Relaxed structures: Ag3Al7

Films of Ag3Al7 with (110) faces were cut to different thicknesses. Each has the bulk's composition, and bare surfaces. Indices refer to the conventional cell of the ordered crystal (C2/m). On the cubic axes of the simpler crystal in which Al and Ag aren't told apart, (110) is of the type {551}. The in-plane lattice was held at the bulk's, and all atoms relaxed.

Ag3Al7 (C2/m), relaxed in PBEsol:
{"group": "C2/m", "cell": {"a": 20.253, "b": 2.918, "c": 5.585, "beta": 99.44}, "sites": [["Ag", "2a", 0, 0, 0], ["Ag", "4i", 0.1985, 0, 0.6086], ["Al", "2c", 0, 0, 0.5], ["Al", "4i", 0.1007, 0.5, 0.3045], ["Al", "4i", 0.1009, 0.5, 0.8043], ["Al", "4i", 0.2013, 0, 0.1104]]}

The (110) surface of Ag3Al7 (C2/m), 5.8 Å film, relaxed in r2SCAN:
20
Lattice="5.6054 0.0122 0 -1.6398 10.1318 0 0 0 18.1914" pbc="T T F"
Al 2.586 9.063 6.344
Al -0.258 9.051 6.351
Ag 1.181 6.913 6.97
Al 3.958 6.951 7.304
Ag -0.043 0.884 7.587
Al 2.766 0.663 7.775
Ag 2.711 4.756 8.063
Al -0.065 4.916 8.132
Al 1.345 2.682 9.034
Al 4.15 2.74 9.038
Al -0.182 8.673 9.153
Al 2.623 8.732 9.157
Al 4.033 6.498 10.059
Ag 1.257 6.658 10.129
Al 2.842 0.619 10.417
Ag 0.045 0.385 10.605
Al 0.01 4.462 10.887
Ag 2.788 4.5 11.221
Al 1.382 2.35 11.848
Al 4.226 2.363 11.84

The (110) surface of Ag3Al7 (C2/m), 5.8 Å film, relaxed in PBEsol:
20
Lattice="5.5834 -0.0009 0 -1.657 10.0968 0 0 0 18.1914" pbc="T T F"
Al -0.266 9.032 6.333
Al 2.566 9.046 6.321
Ag 1.18 6.933 7.051
Al 3.936 6.905 7.274
Ag -0.034 0.859 7.62
Al 2.767 0.688 7.769
Ag 2.713 4.75 8.095
Al -0.038 4.899 8.134
Al 1.345 2.672 9.052
Al 4.147 2.725 9.053
Al -0.221 8.635 9.139
Al 2.581 8.689 9.14
Al 3.964 6.462 10.058
Ag 1.214 6.611 10.097
Al 2.816 0.576 10.423
Ag 0.034 0.405 10.572
Al -0.01 4.455 10.917
Ag 2.746 4.427 11.141
Al 1.36 2.315 11.871
Al 4.192 2.328 11.859

The (110) surface of Ag3Al7 (C2/m), 8.7 Å film, relaxed in r2SCAN:
30
Lattice="5.6054 0.0122 0 -1.6398 10.1318 0 0 0 21.0779" pbc="T T F"
Al -0.23 8.493 6.706
Al 2.603 8.482 6.714
Al -0.063 4.436 7.184
Ag 2.766 4.379 7.184
Ag -0.017 0.474 7.695
Al 2.802 0.455 7.813
Ag 1.209 6.647 8.11
Al 4.011 6.585 8.239
Al 1.351 2.63 8.699
Al 4.179 2.642 8.718
Al -0.224 8.77 9.498
Al 2.602 8.789 9.498
Ag 2.753 4.793 10.026
Al -0.04 4.862 9.962
Ag 0.002 0.846 10.539
Al 2.805 0.852 10.539
Ag 1.216 7.044 11.052
Al 4.009 6.975 11.115
Al 1.367 3.047 11.58
Al 4.193 3.067 11.579
Al -0.21 9.195 12.36
Al 2.618 9.207 12.379
Al -0.041 5.251 12.839
Ag 2.76 5.189 12.968
Al 2.807 1.25 13.265
Ag 0.02 1.219 13.383
Al 4.033 7.4 13.894
Ag 1.203 7.458 13.894
Al 4.199 3.344 14.372
Al 1.366 3.355 14.364

The (110) surface of Ag3Al7 (C2/m), 8.7 Å film, relaxed in PBEsol:
30
Lattice="5.5834 -0.0009 0 -1.657 10.0968 0 0 0 21.0779" pbc="T T F"
Al -0.256 8.433 6.697
Al 2.562 8.422 6.703
Al -0.062 4.418 7.152
Ag 2.737 4.353 7.196
Ag -0.019 0.447 7.713
Al 2.786 0.453 7.785
Ag 1.179 6.611 8.132
Al 3.957 6.522 8.231
Al 1.337 2.61 8.694
Al 4.158 2.625 8.711
Al -0.248 8.729 9.496
Al 2.566 8.749 9.491
Ag 2.736 4.765 10.026
Al -0.036 4.852 9.955
Ag 0 0.843 10.539
Al 2.792 0.843 10.539
Al 3.962 6.93 11.123
Ag 1.191 7.017 11.052
Al 1.36 3.033 11.587
Al 4.174 3.053 11.582
Al -0.232 9.157 12.367
Al 2.589 9.172 12.384
Al -0.031 5.26 12.847
Ag 2.747 5.171 12.946
Al 2.797 1.232 13.292
Ag 0.019 1.239 13.365
Ag 1.189 7.429 13.882
Al 3.989 7.364 13.926
Al 4.182 3.349 14.381
Al 1.364 3.36 14.375

The (110) surface of Ag3Al7 (C2/m), 11.5 Å film, relaxed in r2SCAN:
40
Lattice="5.6054 0.0122 0 -1.6398 10.1318 0 0 0 23.9644" pbc="T T F"
Al 2.635 8.429 6.711
Al -0.188 8.455 6.703
Al 0.011 4.341 7.208
Ag 2.805 4.308 7.185
Ag 0.014 0.432 7.705
Al 2.831 0.402 7.846
Ag 1.236 6.594 8.095
Al 4.05 6.521 8.213
Al 1.394 2.591 8.778
Al 4.214 2.609 8.782
Al -0.22 8.725 9.496
Al 2.604 8.737 9.497
Al -0.02 4.823 9.994
Ag 2.774 4.762 10.023
Ag 0.007 0.825 10.566
Al 2.808 0.83 10.585
Ag 1.212 7.029 11.103
Al 4.024 6.963 11.13
Al 4.202 3.038 11.642
Al 1.386 3.035 11.656
Al -0.231 9.222 12.322
Al 2.584 9.225 12.308
Al -0.054 5.297 12.834
Ag 2.759 5.231 12.861
Ag -0.002 1.29 13.398
Al 2.802 1.298 13.379
Ag 1.196 7.498 13.941
Al 3.99 7.437 13.97
Al 1.366 3.523 14.468
Al 4.19 3.535 14.468
Al -0.244 9.65 15.183
Al 2.576 9.669 15.187
Al -0.08 5.739 15.751
Ag 2.734 5.666 15.869
Al 2.78 1.726 16.119
Ag -0.009 1.684 16.26
Al 3.96 7.918 16.756
Ag 1.165 7.952 16.779
Al 1.336 3.83 17.253
Al 4.158 3.804 17.261

The (110) surface of Ag3Al7 (C2/m), 11.5 Å film, relaxed in PBEsol:
40
Lattice="5.5834 -0.0009 0 -1.657 10.0968 0 0 0 23.9644" pbc="T T F"
Al -0.218 8.393 6.683
Al 2.593 8.367 6.689
Al 0.007 4.334 7.177
Ag 2.773 4.288 7.202
Ag 0.007 0.399 7.721
Al 2.811 0.402 7.804
Ag 1.205 6.567 8.119
Al 3.995 6.462 8.21
Al 1.374 2.571 8.762
Al 4.19 2.592 8.764
Al -0.244 8.687 9.488
Al 2.567 8.7 9.484
Ag 2.757 4.729 10.03
Al -0.015 4.812 9.986
Ag 0.001 0.827 10.565
Al 2.793 0.822 10.571
Al 3.98 6.916 11.124
Ag 1.191 6.997 11.103
Al 4.182 3.019 11.646
Al 1.376 3.017 11.662
Al -0.256 9.185 12.318
Al 2.55 9.187 12.302
Al -0.054 5.287 12.84
Ag 2.735 5.207 12.861
Ag -0.002 1.28 13.399
Al 2.79 1.285 13.393
Ag 1.169 7.474 13.935
Al 3.941 7.391 13.978
Al 1.359 3.504 14.481
Al 4.17 3.517 14.477
Al -0.264 9.612 15.201
Al 2.552 9.632 15.202
Ag 2.721 5.637 15.845
Al -0.069 5.741 15.754
Ag -0.007 1.708 16.244
Al 2.772 1.705 16.16
Ag 1.153 7.915 16.762
Al 3.919 7.869 16.787
Al 1.333 3.836 17.276
Al 4.144 3.811 17.281
